Relaxed structures: Y8Ge3TeSe4

In Y8Ge3TeSe4, one Se atom in 8 (site 1 of 2) was replaced by S, Br or I. All runs used one cell of 32 atoms, in which the atoms and the lattice relaxed.

Y8Ge3TeSe4 (R-3m), relaxed in r2SCAN:
{"group": "R-3m", "cell": {"a": 8.33, "c": 20.347}, "sites": [["Ge", "9d", 0, 0.5, 0.5], ["Se", "3a", 0, 0, 0], ["Se", "9e", 0, 0.5, 0], ["Te", "3b", 0, 0, 0.5], ["Y", "6c", 0, 0, 0.2452], ["Y", "18h", 0.016, 0.508, 0.7526]]}

Y8Ge3TeSe4 (R-3m), relaxed in PBEsol:
{"group": "R-3m", "cell": {"a": 8.221, "c": 20.031}, "sites": [["Ge", "9d", 0, 0.5, 0.5], ["Se", "3a", 0, 0, 0], ["Se", "9e", 0, 0.5, 0], ["Te", "3b", 0, 0, 0.5], ["Y", "6c", 0, 0, 0.2463], ["Y", "18h", 0.0144, 0.5072, 0.7515]]}

S substituting for Se (site 1 of 2) in Y8Ge3TeSe4 (R-3m), 1 in 8, relaxed in r2SCAN:
{"group": "R-3m", "cell": {"a": 8.315, "c": 40.522}, "sites": [["Ge", "18h", 0.0003, 0.5001, 0.7497], ["S", "3a", 0, 0, 0], ["Se", "3b", 0, 0, 0.5], ["Se", "9d", 0, 0.5, 0.5], ["Se", "9e", 0, 0.5, 0], ["Te", "6c", 0, 0, 0.2513], ["Y", "6c", 0, 0, 0.1224], ["Y", "6c", 0, 0, 0.3771], ["Y", "18h", 0.0146, 0.5073, 0.1233], ["Y", "18h", 0.0212, 0.5106, 0.6248]]}

S substituting for Se (site 1 of 2) in Y8Ge3TeSe4 (R-3m), 1 in 8, relaxed in PBEsol:
{"group": "R-3m", "cell": {"a": 8.206, "c": 39.889}, "sites": [["Ge", "18h", 0.0002, 0.5001, 0.7497], ["S", "3a", 0, 0, 0], ["Se", "3b", 0, 0, 0.5], ["Se", "9d", 0, 0.5, 0.5], ["Se", "9e", 0, 0.5, 0], ["Te", "6c", 0, 0, 0.2514], ["Y", "6c", 0, 0, 0.123], ["Y", "6c", 0, 0, 0.3765], ["Y", "18h", 0.013, 0.5065, 0.1238], ["Y", "18h", 0.0201, 0.5101, 0.6254]]}

Br substituting for Se (site 1 of 2) in Y8Ge3TeSe4 (R-3m), 1 in 8, relaxed in r2SCAN:
{"group": "R-3m", "cell": {"a": 8.336, "c": 40.716}, "sites": [["Br", "3a", 0, 0, 0], ["Ge", "18h", 0.0006, 0.5003, 0.7498], ["Se", "3b", 0, 0, 0.5], ["Se", "9d", 0, 0.5, 0.5], ["Se", "9e", 0, 0.5, 0], ["Te", "6c", 0, 0, 0.2487], ["Y", "6c", 0, 0, 0.1226], ["Y", "6c", 0, 0, 0.3774], ["Y", "18h", 0.0087, 0.5044, 0.6225], ["Y", "18h", 0.0177, 0.5089, 0.124]]}

Br substituting for Se (site 1 of 2) in Y8Ge3TeSe4 (R-3m), 1 in 8, relaxed in PBEsol:
{"group": "R-3m", "cell": {"a": 8.228, "c": 40.047}, "sites": [["Br", "3a", 0, 0, 0], ["Ge", "18h", 0.0006, 0.5003, 0.7498], ["Se", "3b", 0, 0, 0.5], ["Se", "9d", 0, 0.5, 0.5], ["Se", "9e", 0, 0.5, 0], ["Te", "6c", 0, 0, 0.2489], ["Y", "6c", 0, 0, 0.1231], ["Y", "6c", 0, 0, 0.3768], ["Y", "18h", 0.0081, 0.504, 0.6232], ["Y", "18h", 0.0161, 0.508, 0.1244]]}

I substituting for Se (site 1 of 2) in Y8Ge3TeSe4 (R-3m), 1 in 8, relaxed in r2SCAN:
{"group": "R-3m", "cell": {"a": 8.362, "c": 40.983}, "sites": [["Ge", "18h", 0.0002, 0.5001, 0.7502], ["I", "3a", 0, 0, 0], ["Se", "3b", 0, 0, 0.5], ["Se", "9d", 0, 0.5, 0.5], ["Se", "9e", 0, 0.5, 0], ["Te", "6c", 0, 0, 0.2468], ["Y", "6c", 0, 0, 0.1229], ["Y", "6c", 0, 0, 0.3778], ["Y", "18h", 0.0022, 0.5011, 0.6211], ["Y", "18h", 0.0197, 0.5098, 0.1244]]}

I substituting for Se (site 1 of 2) in Y8Ge3TeSe4 (R-3m), 1 in 8, relaxed in PBEsol:
{"group": "R-3m", "cell": {"a": 8.254, "c": 40.307}, "sites": [["Ge", "18h", 0.0003, 0.5001, 0.7501], ["I", "3a", 0, 0, 0], ["Se", "3b", 0, 0, 0.5], ["Se", "9d", 0, 0.5, 0.5], ["Se", "9e", 0, 0.5, 0], ["Te", "6c", 0, 0, 0.2467], ["Y", "6c", 0, 0, 0.1234], ["Y", "6c", 0, 0, 0.3772], ["Y", "18h", 0.0006, 0.5003, 0.6217], ["Y", "18h", 0.0183, 0.5091, 0.1249]]}
